Relaxed structures: Cr5Si

In Cr5Si, every Si atom was replaced by Ge, Sn or Pb. Each began in the structure of Cr5Si, and the atoms and the lattice relaxed within its symmetry.

Cr5Si (Cmmm), relaxed in PBEsol (GPAW):
{"group": "Cmmm", "cell": {"a": 3.969, "b": 8.482, "c": 3.99}, "sites": [["Cr", "2a", 0, 0, 0], ["Cr", "4i", 0, 0.329, 0], ["Cr", "4j", 0, 0.1748, 0.5], ["Si", "2c", 0, 0.5, 0.5]]}

Cr5Ge (Cmmm), relaxed in PBEsol (GPAW):
{"group": "Cmmm", "cell": {"a": 4.002, "b": 8.589, "c": 4.027}, "sites": [["Cr", "2a", 0, 0, 0], ["Cr", "4i", 0, 0.3267, 0], ["Cr", "4j", 0, 0.1762, 0.5], ["Ge", "2c", 0, 0.5, 0.5]]}

Cr5Sn (Cmmm), relaxed in PBEsol (GPAW):
{"group": "Cmmm", "cell": {"a": 4.087, "b": 8.955, "c": 4.116}, "sites": [["Cr", "2a", 0, 0, 0], ["Cr", "4i", 0, 0.3208, 0], ["Cr", "4j", 0, 0.1805, 0.5], ["Sn", "2c", 0, 0.5, 0.5]]}

Cr5Pb (Cmmm), relaxed in r2SCAN (VASP):
{"group": "Cmmm", "cell": {"a": 4.115, "b": 9.223, "c": 4.154}, "sites": [["Cr", "2a", 0, 0, 0], ["Cr", "4i", 0, 0.3179, 0], ["Cr", "4j", 0, 0.1837, 0.5], ["Pb", "2c", 0, 0.5, 0.5]]}

Cr5Pb (Cmmm), relaxed in PBEsol (GPAW):
{"group": "Cmmm", "cell": {"a": 4.116, "b": 9.134, "c": 4.142}, "sites": [["Cr", "2a", 0, 0, 0], ["Cr", "4i", 0, 0.3182, 0], ["Cr", "4j", 0, 0.1822, 0.5], ["Pb", "2c", 0, 0.5, 0.5]]}

Cr5Ge (Cmmm), held on the lattice of Cr5Si, relaxed in r2SCAN (VASP):
{"group": "Cmmm", "cell": {"a": 3.964, "b": 8.517, "c": 3.992}, "sites": [["Cr", "2a", 0, 0, 0], ["Cr", "4i", 0, 0.3268, 0], ["Cr", "4j", 0, 0.1768, 0.5], ["Ge", "2c", 0, 0.5, 0.5]]}

Cr5Ge (Cmmm), held on the lattice of Cr5Si, relaxed in PBEsol (GPAW):
{"group": "Cmmm", "cell": {"a": 3.969, "b": 8.482, "c": 3.991}, "sites": [["Cr", "2a", 0, 0, 0], ["Cr", "4i", 0, 0.3269, 0], ["Cr", "4j", 0, 0.1759, 0.5], ["Ge", "2c", 0, 0.5, 0.5]]}
